Relaxed structures: ZrTiN

The amount of Hf in ZrTiN was varied, by putting it in place of one Zr atom in cells of 24 and 12 atoms. In each cell the atoms and the lattice relaxed.

Hf substituting for Zr in ZrTiN (Pmmn), 12.5% Hf, relaxed in r2SCAN:
{"group": "Fmm2", "cell": {"a": 8.214, "b": 12.735, "c": 13.223}, "sites": [["Hf", "4a", 0, 0, 0.9264], ["N", "8b", 0.25, 0.25, 0.192], ["N", "8c", 0, 0.1235, 0.809], ["N", "8c", 0, 0.125, 0.3085], ["N", "8d", 0.2495, 0, 0.1914], ["Ti", "4a", 0, 0, 0.2026], ["Ti", "4a", 0, 0, 0.7015], ["Ti", "8c", 0, 0.2496, 0.703], ["Ti", "16e", 0.2495, 0.1249, 0.2975], ["Zr", "4a", 0, 0, 0.4293], ["Zr", "8c", 0, 0.2496, 0.9289], ["Zr", "16e", 0.2485, 0.1251, 0.0713]]}

Hf substituting for Zr in ZrTiN (Pmmn), 12.5% Hf, relaxed in PBEsol:
{"group": "Fmm2", "cell": {"a": 8.199, "b": 12.621, "c": 13.021}, "sites": [["Hf", "4a", 0, 0, 0.9275], ["N", "8b", 0.25, 0.25, 0.1914], ["N", "8c", 0, 0.1238, 0.8094], ["N", "8c", 0, 0.125, 0.3089], ["N", "8d", 0.2496, 0, 0.191], ["Ti", "4a", 0, 0, 0.2026], ["Ti", "4a", 0, 0, 0.7017], ["Ti", "8c", 0, 0.2496, 0.7031], ["Ti", "16e", 0.2496, 0.1249, 0.2974], ["Zr", "4a", 0, 0, 0.4298], ["Zr", "8c", 0, 0.2497, 0.9294], ["Zr", "16e", 0.2488, 0.1251, 0.0707]]}

Hf substituting for Zr in ZrTiN (Pmmn), 12.5% Hf, relaxed in r2SCAN+SOC:
{"group": "Fmm2", "cell": {"a": 8.215, "b": 12.733, "c": 13.216}, "sites": [["Hf", "4a", 0, 0, 0.9263], ["N", "8b", 0.25, 0.25, 0.192], ["N", "8c", 0, 0.1235, 0.809], ["N", "8c", 0, 0.125, 0.3085], ["N", "8d", 0.2494, 0, 0.1914], ["Ti", "4a", 0, 0, 0.2027], ["Ti", "4a", 0, 0, 0.7014], ["Ti", "8c", 0, 0.2495, 0.7029], ["Ti", "16e", 0.2495, 0.1249, 0.2975], ["Zr", "4a", 0, 0, 0.4294], ["Zr", "8c", 0, 0.2495, 0.929], ["Zr", "16e", 0.2484, 0.1252, 0.0712]]}

Hf substituting for Zr in ZrTiN (Pmmn), 12.5% Hf, relaxed in HSE06:
{"group": "Fmm2", "cell": {"a": 8.151, "b": 12.717, "c": 13.205}, "sites": [["Hf", "4a", 0, 0, 0.9259], ["N", "8b", 0.25, 0.25, 0.1916], ["N", "8c", 0, 0.1239, 0.8093], ["N", "8c", 0, 0.1249, 0.3088], ["N", "8d", 0.2495, 0, 0.191], ["Ti", "4a", 0, 0, 0.2036], ["Ti", "4a", 0, 0, 0.7027], ["Ti", "8c", 0, 0.2497, 0.704], ["Ti", "16e", 0.2496, 0.1249, 0.2963], ["Zr", "4a", 0, 0, 0.428], ["Zr", "8c", 0, 0.2496, 0.9278], ["Zr", "16e", 0.2493, 0.1253, 0.0724]]}

Hf substituting for Zr in ZrTiN (Pmmn), 12.5% Hf, relaxed in HISS:
{"group": "Fmm2", "cell": {"a": 8.1, "b": 12.692, "c": 13.254}, "sites": [["Hf", "4a", 0, 0, 0.9255], ["N", "8b", 0.25, 0.25, 0.1923], ["N", "8c", 0, 0.1238, 0.8086], ["N", "8c", 0, 0.125, 0.3082], ["N", "8d", 0.2495, 0, 0.1915], ["Ti", "4a", 0, 0, 0.2039], ["Ti", "4a", 0, 0, 0.7029], ["Ti", "8c", 0, 0.2498, 0.7042], ["Ti", "16e", 0.2496, 0.1249, 0.2961], ["Zr", "4a", 0, 0, 0.4277], ["Zr", "8c", 0, 0.2496, 0.9277], ["Zr", "16e", 0.249, 0.1254, 0.0726]]}

Hf substituting for Zr in ZrTiN (Pmmn), 25% Hf, relaxed in r2SCAN:
12
Lattice="-3.1774 4.1064 0 -3.1774 -4.1064 0 3.1774 0 6.5983" pbc="T T T"
Zr -3.177 0 0.918
Hf 0 0 0.965
N -4.781 0 2.521
N -1.574 0 2.521
Ti -1.589 -2.053 2.672
Ti -1.589 2.053 2.672
Ti -3.177 0 3.915
Ti 0 0 3.937
N 0 -2.057 4.068
N 0 2.057 4.068
Zr -1.589 -2.053 5.667
Zr -1.589 2.053 5.667

Hf substituting for Zr in ZrTiN (Pmmn), 25% Hf, relaxed in PBEsol:
12
Lattice="-3.1494 4.0992 0 -3.1494 -4.0992 0 3.1494 0 6.5002" pbc="T T T"
Zr -3.149 0 0.902
Hf 0 0 0.937
N -4.736 0 2.478
N -1.563 0 2.478
Ti -1.575 -2.05 2.632
Ti -1.575 2.05 2.632
Ti -3.149 0 3.859
Ti 0 0 3.877
N 0 -2.053 4.015
N 0 2.053 4.015
Zr -1.575 -2.05 5.589
Zr -1.575 2.05 5.589

Hf substituting for Zr in ZrTiN (Pmmn), 25% Hf, relaxed in r2SCAN+SOC:
12
Lattice="-3.1776 4.1064 0 -3.1776 -4.1064 0 3.1776 0 6.5951" pbc="T T T"
Zr -3.178 0 0.918
Hf 0 0 0.965
N -4.781 0 2.518
N -1.574 0 2.518
Ti -1.589 -2.053 2.67
Ti -1.589 2.053 2.67
Ti -3.178 0 3.913
Ti 0 0 3.936
N 0 -2.057 4.067
N 0 2.057 4.067
Zr -1.589 -2.053 5.664
Zr -1.589 2.053 5.664

Hf substituting for Zr in ZrTiN (Pmmn), 25% Hf, relaxed in HSE06:
12
Lattice="-3.1698 4.0756 0 -3.1698 -4.0756 0 3.1698 0 6.5988" pbc="T T T"
Zr -3.17 0 0.929
Hf 0 0 0.972
N -4.766 0 2.521
N -1.574 0 2.521
Ti -1.585 -2.038 2.687
Ti -1.585 2.038 2.687
Ti -3.17 0 3.903
Ti 0 0 3.925
N 0 -2.042 4.071
N 0 2.042 4.071
Zr -1.585 -2.038 5.653
Zr -1.585 2.038 5.653

Hf substituting for Zr in ZrTiN (Pmmn), 25% Hf, relaxed in HISS:
12
Lattice="-3.1657 4.0485 0 -3.1657 -4.0485 0 3.1657 0 6.6244" pbc="T T T"
Zr -3.166 0 0.94
Hf 0 0 0.983
N -4.76 0 2.535
N -1.571 0 2.535
Ti -1.583 -2.024 2.698
Ti -1.583 2.024 2.698
Ti -3.166 0 3.917
Ti 0 0 3.938
N 0 -2.028 4.082
N 0 2.028 4.082
Zr -1.583 -2.024 5.669
Zr -1.583 2.024 5.669
